Computed properties of Y2Pd2CdHgGe4 (C222)

Y2Pd2CdHgGe4 was built from YPdZnGe2 (I-4m2) by replacing Zn by Cd, then replacing 50% of the Cd by Hg in an ordered pattern.

We optimised the atoms and lattice with plane-wave r2SCAN in our DFT code, keeping the symmetry. For comparison we relaxed it with the hybrid HSE06 (our DFT code), PBEsol (our DFT code) and the machine-learned potential PET-OMat-S.

Computing times, on virtual CPUs of a shared AMD EPYC server
Method | k-points | One run
r2SCAN (our DFT code) | 7×6×7 | 2.9 min on 1 CPU
PBEsol (our DFT code) | 7×6×7 | 2.2 min on 1 CPU
LAK (VASP) | 7×6×7 | not given
HSE06 (our DFT code) | 7×6×7 | 3.3 min on 16 CPUs
PET-OMat-S | n/a | under 1 s on 1 CPU
One run is the wall time to compute the 10-atom cell from scratch, at fixed geometry with those k-points, plus any analysis of its bands, orbitals and charges, which differs between methods.

HSE06 tends to make a metal's bands too wide and its moments too large, so a GGA is often nearer to measurement. The density of states is a broadened average over interpolated bands, and can be 20% or more from the value at the Fermi level itself.

Orthorhombic, C222 (No. 21), with a = 5.940 Å, b = 11.138 Å, c = 5.919 Å
Hg 2d (0, 0, 1/2)
Cd 2b (0, 1/2, 0)
Ge 8l (0.252, 0.1423, 0.249)
Y 4k (1/4, 1/4, 0.748)
Pd 2c (0, 1/2, 1/2), 2a (0, 0, 0)

Property | Method and value
Formation energy (eV/atom) | r2SCAN gives −0.535, HSE06 gives −0.609, PBEsol gives −0.558, PET-OMat-S gives −0.480
Volume per atom (Å³) | r2SCAN gives 19.58, HSE06 gives 19.55, PBEsol gives 19.10, PET-OMat-S gives 20.06
Density of states within 0.4 eV of E_F (states/eV per atom) | r2SCAN gives 0.24, HSE06 gives 0.20, PBEsol gives 0.27

It has no band gap in r2SCAN. It has none in HSE06 either.

At 0 K, r2SCAN finds no imaginary vibration at the zone centre, though PBEsol finds a vibration that is very soft or unstable.